Crystal record: ScHfCo2 (P4/mmm)

ScHfCo2 was derived from ScHfCo2 (Fm-3m) by rearranging the Sc and Hf atoms into a pattern of space group P4/mmm.

How was it computed?
Structure relaxed by PBE in the program VASP. Relaxed separately: the machine-learned potential PET-OMat-S.

Computing times, on virtual CPUs of a shared server
Method | k-points | One run
PBE (VASP) | 5×5×5 | 3.9 min on 16 CPUs
PET-OMat-S | n/a | under 1 s on 1 CPU
One run is the wall time to compute the 16-atom cell from scratch, at fixed geometry with those k-points, plus any analysis of its bands, orbitals and charges, which differs between methods.

The density of states is a broadened average over interpolated bands, and can be 20% or more from the value at the Fermi level itself. In a related crystal, the spin moment per atom still moved on a denser k-mesh. The spins were started parallel, and another order may lie lower. The k-mesh alone can make changes of about 3% in the density of states, so its trend here is hardly resolved.

What does the calculation predict?
Property | PBE | PET-OMat-S
Formation energy (eV/atom) | −0.406 | −0.404
Spin moment per atom (μB) | 0.30 | n/a
Volume per atom (Å³) | 15.58 | 15.53
Bulk modulus (GPa) | n/a | 128
Density of states within 0.4 eV of E_F (states/eV per atom) | 0.54 | n/a

It has no band gap in PBE.

What is known of its stability?
At 0 K, PET-OMat-S finds no imaginary vibration at the zone centre. In PBE another ordering, of space group P4/mmm, lies 5 meV/atom lower.

Where are the atoms?
data_ScHfCo2
_symmetry_space_group_name_H-M 'P4/mmm'
_symmetry_Int_Tables_number 123
_cell_length_a 6.291
_cell_length_b 6.291
_cell_length_c 6.299
_cell_angle_alpha 90
_cell_angle_beta 90
_cell_angle_gamma 90
loop_
_atom_site_label
_atom_site_fract_x
_atom_site_fract_y
_atom_site_fract_z
Sc1 0 0 0
Sc2 0 0.5 0.5
Hf1 0.5 0.5 0
Co1 0.2496 0.2496 0.245
Sc3 0.5 0.5 0.5
Hf2 0 0.5 0
Hf3 0 0 0.5